Relaxed structures: Sn2GeSi

Films of Sn2GeSi with (11-20) faces were cut to different thicknesses. Hydrogen caps every broken bond. The in-plane lattice was held at the bulk's, and all atoms relaxed.

Sn2GeSi (P3m1), relaxed in r2SCAN (VASP):
{"group": "P3m1", "cell": {"a": 4.251, "c": 7.149}, "sites": [["Ge", "1c", "2/3", "1/3", 0.9539], ["Si", "1b", "1/3", "2/3", 0.05], ["Sn", "1b", "1/3", "2/3", 0.4137], ["Sn", "1c", "2/3", "1/3", 0.5824]]}

Sn2GeSi (P3m1), relaxed in PBEsol (GPAW):
{"group": "P3m1", "cell": {"a": 4.224, "c": 7.135}, "sites": [["Ge", "1c", "2/3", "1/3", 0.9549], ["Si", "1b", "1/3", "2/3", 0.049], ["Sn", "1b", "1/3", "2/3", 0.4121], ["Sn", "1c", "2/3", "1/3", 0.584]]}

The (11-20) surface of Sn2GeSi (P3m1), 4.2 Å film, hydrogen-capped, relaxed in r2SCAN (VASP):
16
Lattice="7.1513 0 0 0 7.3605 0 0 0 17.8114" pbc="T T F"
H 3.769 2.223 6.389
H 3.371 5.118 6.41
H 0.187 1.69 6.737
H 6.946 5.639 6.737
Sn 4.169 1.263 7.757
Sn 3.006 6.094 7.779
Si 6.756 1.145 7.999
Ge 0.378 6.225 8.039
Ge 0.378 2.545 9.773
Si 6.756 4.825 9.813
Sn 3.006 2.414 10.033
Sn 4.169 4.943 10.054
H 6.946 1.959 11.075
H 0.187 5.371 11.074
H 3.371 1.438 11.401
H 3.769 5.904 11.422

The (11-20) surface of Sn2GeSi (P3m1), 4.2 Å film, hydrogen-capped, relaxed in PBEsol (GPAW):
16
Lattice="7.1337 0 0 0 7.317 0 0 0 17.8114" pbc="T T F"
H 3.744 2.231 6.395
H 3.382 5.069 6.416
H 0.187 1.708 6.723
H 6.924 5.577 6.71
Sn 4.153 1.259 7.761
Sn 3.004 6.055 7.781
Si 6.734 1.143 7.994
Ge 0.383 6.182 8.028
Ge 0.383 2.524 9.784
Si 6.734 4.802 9.818
Sn 3.004 2.397 10.03
Sn 4.153 4.918 10.05
H 6.924 1.918 11.101
H 0.187 5.366 11.089
H 3.382 1.411 11.396
H 3.744 5.889 11.416

The (11-20) surface of Sn2GeSi (P3m1), 6.3 Å film, hydrogen-capped, relaxed in r2SCAN (VASP):
20
Lattice="7.1513 0 0 0 7.3605 0 0 0 19.9209" pbc="T T F"
H 3.863 2.249 6.308
H 3.282 5.1 6.307
H 0.25 1.699 6.847
H 6.878 5.648 6.81
Sn 4.184 1.254 7.676
Sn 2.994 6.097 7.681
Si 6.765 1.156 8.085
Ge 0.372 6.206 8.098
Sn 3.027 2.393 9.96
Ge 0.356 2.494 9.96
Sn 4.143 4.945 9.96
Si 6.763 4.867 9.96
Si 6.765 1.156 11.836
Ge 0.372 6.206 11.822
Sn 4.184 1.254 12.245
Sn 2.994 6.097 12.24
H 0.25 1.699 13.074
H 6.878 5.648 13.111
H 3.863 2.249 13.613
H 3.282 5.1 13.614

The (11-20) surface of Sn2GeSi (P3m1), 6.3 Å film, hydrogen-capped, relaxed in PBEsol (GPAW):
20
Lattice="7.1337 0 0 0 7.317 0 0 0 19.9209" pbc="T T F"
H 3.836 2.259 6.321
H 3.296 5.049 6.319
H 0.249 1.707 6.831
H 6.857 5.592 6.787
Sn 4.168 1.25 7.684
Sn 2.991 6.059 7.688
Si 6.742 1.153 8.083
Ge 0.376 6.165 8.094
Sn 3.023 2.377 9.96
Ge 0.361 2.481 9.96
Si 6.744 4.838 9.96
Sn 4.132 4.921 9.96
Si 6.742 1.153 11.838
Ge 0.376 6.165 11.827
Sn 4.168 1.25 12.237
Sn 2.991 6.059 12.233
H 0.249 1.707 13.09
H 6.857 5.592 13.133
H 3.836 2.259 13.6
H 3.296 5.049 13.602

The (11-20) surface of Sn2GeSi (P3m1), 8.4 Å film, hydrogen-capped, relaxed in r2SCAN (VASP):
24
Lattice="7.1513 0 0 0 7.3605 0 0 0 22.0303" pbc="T T F"
H 3.942 2.245 6.227
H 3.205 5.107 6.231
H 0.287 1.706 6.926
H 6.843 5.634 6.902
Sn 4.192 1.251 7.61
Sn 2.988 6.104 7.618
Si 6.755 1.155 8.137
Ge 0.384 6.209 8.16
Sn 3.018 2.407 9.874
Sn 4.153 4.939 9.88
Ge 0.344 2.478 10.03
Si 6.775 4.886 10.038
Si 6.775 1.205 11.992
Ge 0.344 6.158 12
Sn 4.153 1.258 12.151
Sn 3.018 6.087 12.156
Ge 0.384 2.529 13.87
Si 6.755 4.835 13.894
Sn 2.988 2.424 14.412
Sn 4.192 4.931 14.421
H 6.843 1.953 15.128
H 0.287 5.387 15.105
H 3.205 1.427 15.799
H 3.942 5.925 15.804

The (11-20) surface of Sn2GeSi (P3m1), 8.4 Å film, hydrogen-capped, relaxed in PBEsol (GPAW):
24
Lattice="7.1337 0 0 0 7.317 0 0 0 22.0303" pbc="T T F"
H 3.911 2.254 6.239
H 3.222 5.054 6.244
H 0.288 1.717 6.913
H 6.816 5.579 6.878
Sn 4.175 1.247 7.619
Sn 2.987 6.065 7.627
Si 6.732 1.152 8.136
Ge 0.389 6.167 8.153
Sn 3.012 2.389 9.878
Sn 4.143 4.914 9.883
Ge 0.347 2.465 10.034
Si 6.758 4.856 10.038
Si 6.758 1.197 11.992
Ge 0.347 6.124 11.997
Sn 4.143 1.255 12.147
Sn 3.012 6.048 12.152
Ge 0.389 2.509 13.877
Si 6.732 4.811 13.895
Sn 2.987 2.406 14.403
Sn 4.175 4.905 14.411
H 0.288 5.376 15.117
H 6.816 1.921 15.152
H 3.222 1.395 15.787
H 3.911 5.913 15.791
